Crystal record: RbCaVCl6 (P312)

The starting structure is a calculated one from the Alexandria database (agm005090272).

How was it computed?
Structure relaxed by r2SCAN in the program VASP. Relaxed separately: PBEsol (VASP) and the machine-learned potential PET-OMat-S.

Computing times, on virtual CPUs of a shared Intel Xeon server
Method | k-points | One run
r2SCAN (VASP) | 6×6×5 | not given
r2SCAN (GPAW) | 6×6×5 | 6.4 min on 8 CPUs
PBEsol (VASP) | 6×6×5 | not given
mBEEF (VASP) | 6×6×5 | not given
HSE06 (VASP) | 3×3×3 | not given
PET-OMat-S | n/a | under 1 s on 1 CPU
One run is the wall time to compute the 9-atom cell from scratch, at fixed geometry with those k-points, plus any analysis of its bands, orbitals and charges, which differs between methods.

r2SCAN often misses the gap of magnetic compounds like this one. The spins were started parallel, and another order may lie lower.

Where are the atoms?
The crystal is trigonal (P312). Its primitive cell in JSON:
{"lattice_angstrom": [[6.7275, 0.0, 0.0], [-3.3638, 5.8262, 0.0], [0.0, 0.0, 7.131]], "species": ["Cl", "Cl", "Cl", "Cl", "Cl", "Cl", "Ca", "V", "Rb"], "fractional": [[0.3864, 0.0369, 0.6975], [0.9631, 0.3495, 0.6975], [0.6505, 0.6136, 0.6975], [0.9631, 0.6136, 0.3025], [0.6505, 0.0369, 0.3025], [0.3864, 0.3495, 0.3025], [0.3333, 0.6667, 0.5], [0.6667, 0.3333, 0.5], [0.0, 0.0, 0.0]]}

What does the calculation predict?
Property | Method and value
Formation energy (eV/atom) | r2SCAN gives −2.107, PBEsol gives −1.832, PET-OMat-S gives −1.989
Spin moment per atom (μB) | r2SCAN gives 0.22, PBEsol gives 0.22
Volume per atom (Å³) | r2SCAN gives 31.06, PBEsol gives 30.23, PET-OMat-S gives 32.09
Bulk modulus (GPa) | PET-OMat-S gives 14

It has no band gap in r2SCAN. PBEsol+DMFT in the program w2dynamics has no result, as its self-consistent loop didn't settle.

What is known of its stability?
At 0 K, PET-OMat-S finds no imaginary vibration in a supercell of 72 atoms.